Relaxed structures: CuGaSe2

In CuGaSe2, a fraction x of the Ga atoms was replaced by Al. Every composition used one cell of 8 atoms with 2 of these sites, and the atoms and the lattice relaxed.

CuGaSe2 (I-42d), relaxed in PBEsol (VASP):
{"group": "I-42d", "cell": {"a": 5.575, "c": 11.081}, "sites": [["Cu", "4a", 0, 0, 0], ["Ga", "4b", 0, 0, 0.5], ["Se", "8d", 0.2423, 0.75, 0.125]]}

Cu2AlGaSe4 (I-4), relaxed in PBEsol (VASP):
{"group": "I-4", "cell": {"a": 5.57, "c": 11.055}, "sites": [["Al", "2d", 0, 0.5, 0.75], ["Cu", "2a", 0, 0, 0], ["Cu", "2c", 0, 0.5, 0.25], ["Ga", "2b", 0, 0, 0.5], ["Se", "8g", 0.2449, 0.7514, 0.1258]]}
